Relaxed structures: ScAlSb2

In ScAlSb2, one Sc atom in 7 was replaced by Mg, Ca or Zr. All runs used one cell of 28 atoms, in which the atoms and the lattice relaxed.

Mg substituting for Sc in ScAlSb2 (R3m), 1 in 7, spin-polarized, relaxed in PBE (VASP):
{"group": "R3", "cell": {"a": 11.722, "c": 23.286}, "sites": [["Al", "3a", 0, 0, 0.2837], ["Al", "9b", 0.0477, 0.8095, 0.9486], ["Al", "9b", 0.1446, 0.4313, 0.2847], ["Mg", "3a", 0, 0, 0.7842], ["Sb", "3a", 0, 0, 0.1683], ["Sb", "3a", 0, 0, 0.6607], ["Sb", "9b", 0.0477, 0.8093, 0.3241], ["Sb", "9b", 0.0477, 0.8066, 0.8342], ["Sb", "9b", 0.1414, 0.4289, 0.1691], ["Sb", "9b", 0.1433, 0.4292, 0.6573], ["Sc", "9b", 0.0458, 0.8094, 0.45], ["Sc", "9b", 0.1421, 0.4283, 0.7831]]}

Ca substituting for Sc in ScAlSb2 (R3m), 1 in 7, spin-polarized, relaxed in PBE (VASP):
{"group": "R3", "cell": {"a": 11.77, "c": 23.466}, "sites": [["Al", "3a", 0, 0, 0.858], ["Al", "9b", 0.0457, 0.2356, 0.5269], ["Al", "9b", 0.1411, 0.7156, 0.8583], ["Ca", "3a", 0, 0, 0.3559], ["Sb", "3a", 0, 0, 0.4884], ["Sb", "3a", 0, 0, 0.9732], ["Sb", "9b", 0.0402, 0.2392, 0.6418], ["Sb", "9b", 0.0483, 0.2383, 0.1532], ["Sb", "9b", 0.1208, 0.7184, 0.9716], ["Sb", "9b", 0.1458, 0.7186, 0.485], ["Sc", "9b", 0.0459, 0.2347, 0.0279], ["Sc", "9b", 0.1431, 0.7065, 0.3601]]}

Zr substituting for Sc in ScAlSb2 (R3m), 1 in 7, spin-polarized, relaxed in PBE (VASP):
{"group": "R3", "cell": {"a": 11.786, "c": 23.114}, "sites": [["Al", "3a", 0, 0, 0.8598], ["Al", "9b", 0.0491, 0.2391, 0.5253], ["Al", "9b", 0.1435, 0.7142, 0.8562], ["Sb", "3a", 0, 0, 0.4851], ["Sb", "3a", 0, 0, 0.977], ["Sb", "9b", 0.0479, 0.2396, 0.152], ["Sb", "9b", 0.0519, 0.2389, 0.6426], ["Sb", "9b", 0.1434, 0.7137, 0.4859], ["Sb", "9b", 0.1454, 0.7127, 0.9744], ["Sc", "9b", 0.0482, 0.2399, 0.0263], ["Sc", "9b", 0.1454, 0.7186, 0.3601], ["Zr", "3a", 0, 0, 0.3596]]}
